Monoclinic HfZrNb2N4 from first principles

HfZrNb2N4 was built from HfTiNb2N4 (P2/m; itself made from TiN by substitution) by replacing Ti by Zr.

The geometry is from PBEsol (VASP, 520 eV cutoff) under symmetry constraints. Values from the machine-learned potential SevenNet-0 follow a separate relaxation.

Computing times, on virtual CPUs of a shared server
Method | k-points | One run
PBEsol (VASP) | 8×13×8 | 1.7 min on 6 CPUs
r2SCAN+rVV10 (VASP) | 8×13×8 | 3.3 min on 8 CPUs
SevenNet-0 | n/a | under 1 s on 1 CPU
One run is the wall time to compute the 8-atom cell from scratch, at fixed geometry with those k-points, plus any analysis of its bands, orbitals and charges, which differs between methods.

A machine-learned potential finds that this structure, once disturbed, distorts and gains at least 11 meV per atom. The density of states is a broadened average over interpolated bands, and can be 20% or more from the value at the Fermi level itself.

data_HfZrNb2N4
_symmetry_space_group_name_H-M 'P2/m'
_symmetry_Int_Tables_number 10
_cell_length_a 5.437
_cell_length_b 3.151
_cell_length_c 5.454
_cell_angle_alpha 90
_cell_angle_beta 109.56
_cell_angle_gamma 90
loop_
_atom_site_label
_atom_site_fract_x
_atom_site_fract_y
_atom_site_fract_z
N1 0.2484 0 0.7448
N2 0.252 0.5 0.2554
Zr1 0.5 0.5 0
Nb1 0 0 0
Nb2 0 0.5 0.5
Hf1 0.5 0 0.5

At 0 K, SevenNet-0 finds it unstable, with imaginary vibration at the zone centre (down to 165i cm⁻¹).

Property | Method and value
Formation energy (eV/atom) | PBEsol gives −1.613, SevenNet-0 gives −1.360
Volume per atom (Å³) | PBEsol gives 11.01, SevenNet-0 gives 11.48
Bulk modulus (GPa) | SevenNet-0 gives 257
Density of states at E_F (states/eV per atom) | PBEsol gives 0.35

It has no band gap in PBEsol.